Relaxed structures: BaRuO3

In BaRuO3, one Ru atom in 8 was replaced by Fe or Bi. All runs used one cell of 40 atoms, in which the atoms and the lattice relaxed.

BaRuO3 (P63/mmc), relaxed in r2SCAN+rVV10:
{"group": "P6_3/mmc", "cell": {"a": 5.705, "c": 9.436}, "sites": [["Ba", "2a", 0, 0, 0], ["Ba", "2d", "1/3", "2/3", 0.75], ["O", "6g", 0, 0.5, 0], ["O", "6h", 0.1761, 0.3522, 0.25], ["Ru", "4f", "1/3", "2/3", 0.1181]]}

BaRuO3 (P63/mmc), relaxed in HSE12s:
{"group": "P6_3/mmc", "cell": {"a": 5.694, "c": 9.345}, "sites": [["Ba", "2a", 0, 0, 0], ["Ba", "2c", "1/3", "2/3", 0.25], ["O", "6g", 0, 0.5, 0], ["O", "6h", 0.178, 0.356, 0.75], ["Ru", "4f", "1/3", "2/3", 0.6204]]}

BaRuO3 (P63/mmc), relaxed in HSE06:
{"group": "P6_3/mmc", "cell": {"a": 5.714, "c": 9.404}, "sites": [["Ba", "2a", 0, 0, 0], ["Ba", "2d", "1/3", "2/3", 0.75], ["O", "6g", 0, 0.5, 0], ["O", "6h", 0.1778, 0.3557, 0.25], ["Ru", "4f", "1/3", "2/3", 0.1201]]}

Fe substituting for Ru in BaRuO3 (P63/mmc), 1 in 8, spin-polarized, relaxed in PBEsol (doubtful):
40
Lattice="5.6768 0 0 -2.8384 4.9163 0 0 0 18.8678" pbc="T T T"
Ba 0 0 0.061
Ru 2.838 1.639 1.107
O 1.496 0.864 2.324
O 4.181 0.864 2.324
O 2.838 3.189 2.324
Ba 0 3.278 2.392
Ru 2.838 1.639 3.596
O 2.838 0.018 4.719
O 1.435 2.449 4.719
O 4.242 2.449 4.719
Ba 0 0 4.842
Fe 0 3.278 5.703
Ba 2.838 1.639 7.037
O 0 1.766 7.128
O -1.309 4.033 7.128
O 1.309 4.033 7.128
Ru 0 3.278 8.328
Ba 0 0 9.306
O 2.838 0.001 9.444
O 1.42 2.458 9.444
O 4.257 2.458 9.444
Ru 2.838 1.639 10.53
O 1.514 0.874 11.802
O 4.162 0.874 11.802
O 2.838 3.168 11.802
Ba 0 3.278 11.767
Ru 2.838 1.639 13.059
Ba 0 0 14.142
O -1.416 2.46 14.157
O 1.416 2.46 14.157
O 0 4.913 14.157
Ru 0 3.278 15.257
Ba 2.838 1.639 16.52
O 0 1.736 16.506
O -1.335 4.048 16.506
O 1.335 4.048 16.506
Ru 0 3.278 17.759
O 2.838 0.001 18.86
O 1.42 2.457 18.86
O 4.256 2.457 18.86

Fe substituting for Ru in BaRuO3 (P63/mmc), 1 in 8, spin-polarized, relaxed in r2SCAN+rVV10 (doubtful: the cells may be in different spin or electronic states, so their differences needn't come from the stated change):
40
Lattice="5.7229 0 0 -2.8615 4.9562 0 0 0 18.9934" pbc="T T T"
Ba 0 0 0.035
O 2.861 0.001 0.002
O 1.432 2.477 0.002
O 4.291 2.477 0.002
Ru 2.861 1.652 1.106
O 1.517 0.876 2.36
O 4.206 0.876 2.36
O 2.861 3.205 2.36
Ba 0 3.304 2.382
Ru 2.861 1.652 3.641
O 2.861 0.019 4.749
O 1.447 2.469 4.749
O 4.276 2.469 4.749
Ba 0 0 4.788
Fe 0 3.304 5.725
Ba 2.861 1.652 7.1
O 0 1.791 7.191
O -1.31 4.061 7.191
O 1.31 4.061 7.191
Ru 0 3.304 8.378
Ba 0 0 9.434
O -1.421 2.483 9.497
O 1.421 2.483 9.497
O 0 4.945 9.497
Ru 2.861 1.652 10.583
O 1.536 0.887 11.852
O 4.187 0.887 11.852
O 2.861 3.182 11.852
Ba 0 3.304 11.865
Ru 2.861 1.652 13.145
Ba 0 0 14.237
O -1.418 2.485 14.254
O 1.418 2.485 14.254
O 0 4.942 14.254
Ru 0 3.304 15.349
Ba 2.861 1.652 16.617
O 0 1.767 16.624
O -1.332 4.073 16.624
O 1.332 4.073 16.624
Ru 0 3.304 17.908

Bi substituting for Ru in BaRuO3 (P63/mmc), 1 in 8, relaxed in r2SCAN:
40
Lattice="5.7665 0 0 -2.8832 4.9939 0 0 0 19.64" pbc="T T T"
Ru 2.883 1.665 0.982
O 1.522 0.879 2.192
O 4.244 0.879 2.192
O 2.883 3.236 2.192
Ba 0 3.329 2.213
Ru 2.883 1.665 3.471
Ba 0 0 4.279
O 2.883 0.069 4.621
O 1.501 2.462 4.621
O 4.265 2.462 4.621
Bi 0 3.329 5.961
Ba 2.883 1.665 7.637
O 0 1.796 7.802
O -1.328 4.096 7.802
O 1.328 4.096 7.802
Ru 0 3.329 8.976
Ba 0 0 9.935
O 2.883 0.013 10.08
O 1.453 2.491 10.08
O 4.314 2.491 10.08
Ru 2.883 1.665 11.156
O 1.55 0.895 12.433
O 4.217 0.895 12.433
O 2.883 3.204 12.433
Ba 0 3.329 12.417
Ru 2.883 1.665 13.687
Ba 0 0 14.763
O -1.438 2.499 14.791
O 1.438 2.499 14.791
O 0 4.989 14.791
Ru 0 3.329 15.895
Ba 2.883 1.665 17.146
O 0 1.776 17.142
O -1.346 4.106 17.142
O 1.346 4.106 17.142
Ru 0 3.329 18.388
Ba 0 0 19.483
O 2.883 0.001 19.503
O 1.443 2.496 19.503
O 4.324 2.496 19.503

Bi substituting for Ru in BaRuO3 (P63/mmc), 1 in 8, relaxed in PBEsol:
40
Lattice="5.7094 0 0 -2.8547 4.9445 0 0 0 19.6458" pbc="T T T"
Ru 2.855 1.648 0.955
O 1.502 0.867 2.164
O 4.207 0.867 2.164
O 2.855 3.21 2.164
Ba 0 3.296 2.223
Ru 2.855 1.648 3.459
Ba 0 0 4.223
O 2.855 0.053 4.562
O 1.473 2.446 4.562
O 4.236 2.446 4.562
Bi 0 3.296 5.998
Ba 2.855 1.648 7.735
O 0 1.762 7.831
O -1.329 4.063 7.831
O 1.329 4.063 7.831
Ru 0 3.296 9.003
Ba 0 0 9.927
O 2.855 0.014 10.102
O 1.44 2.465 10.102
O 4.27 2.465 10.102
Ru 2.855 1.648 11.176
Ba 0 3.296 12.42
O 1.529 0.883 12.458
O 4.18 0.883 12.458
O 2.855 3.178 12.458
Ru 2.855 1.648 13.713
Ba 0 0 14.759
O -1.423 2.475 14.803
O 1.423 2.475 14.803
O 0 4.939 14.803
Ru 0 3.296 15.894
Ba 2.855 1.648 17.148
O 0 1.753 17.146
O -1.336 4.068 17.146
O 1.336 4.068 17.146
Ru 0 3.296 18.398
Ba 0 0 19.493
O 2.855 0.003 19.495
O 1.43 2.471 19.495
O 4.279 2.471 19.495

Bi substituting for Ru in BaRuO3 (P63/mmc), 1 in 8, relaxed in r2SCAN+rVV10:
40
Lattice="5.7372 0 0 -2.8686 4.9686 0 0 0 19.5667" pbc="T T T"
Ru 2.869 1.656 0.978
O 1.506 0.869 2.184
O 4.231 0.869 2.184
O 2.869 3.23 2.184
Ba 0 3.312 2.211
Ru 2.869 1.656 3.458
Ba 0 0 4.285
O 2.869 0.071 4.613
O 1.496 2.449 4.613
O 4.242 2.449 4.613
Bi 0 3.312 5.946
Ba 2.869 1.656 7.587
O 0 1.778 7.766
O -1.329 4.08 7.766
O 1.329 4.08 7.766
Ru 0 3.312 8.941
Ba 0 0 9.916
O 2.869 0.012 10.039
O 1.445 2.478 10.039
O 4.293 2.478 10.039
Ru 2.869 1.656 11.111
O 1.531 0.884 12.382
O 4.206 0.884 12.382
O 2.869 3.2 12.382
Ba 0 3.312 12.371
Ru 2.869 1.656 13.63
Ba 0 0 14.71
O -1.431 2.486 14.733
O 1.431 2.486 14.733
O 0 4.965 14.733
Ru 0 3.312 15.835
Ba 2.869 1.656 17.081
O 0 1.756 17.077
O -1.348 4.091 17.077
O 1.348 4.091 17.077
Ru 0 3.312 18.318
Ba 0 0 19.414
O 2.869 0.001 19.431
O 1.435 2.484 19.431
O 4.302 2.484 19.431

Bi substituting for Ru in BaRuO3 (P63/mmc), 1 in 8, relaxed in HSE06:
40
Lattice="5.7574 0 0 -2.8787 4.9861 0 0 0 19.1876" pbc="T T T"
Ru 2.879 1.662 1.047
O 1.512 0.873 2.249
O 4.245 0.873 2.249
O 2.879 3.24 2.249
Ba 0 3.324 2.185
Ru 2.879 1.662 3.463
Ba 0 0 4.311
O 2.879 0.058 4.763
O 1.49 2.464 4.763
O 4.268 2.464 4.763
Bi 0 3.324 5.867
Ba 2.879 1.662 7.281
O 0 1.826 7.423
O -1.297 4.073 7.423
O 1.297 4.073 7.423
Ru 0 3.324 8.711
Ba 0 0 9.665
O 2.879 0.027 9.743
O 1.463 2.479 9.743
O 4.295 2.479 9.743
Ru 2.879 1.662 10.843
O 1.54 0.889 12.06
O 4.217 0.889 12.06
O 2.879 3.208 12.06
Ba 0 3.324 12.099
Ru 2.879 1.662 13.285
Ba 0 0 14.388
O -1.434 2.496 14.415
O 1.434 2.496 14.415
O 0 4.98 14.415
Ru 0 3.324 15.541
Ba 2.879 1.662 16.755
O 0 1.788 16.765
O -1.33 4.092 16.765
O 1.33 4.092 16.765
Ru 0 3.324 17.983
Ba 0 0 19.128
O -1.428 2.5 19.108
O 1.428 2.5 19.108
O 0 4.973 19.108
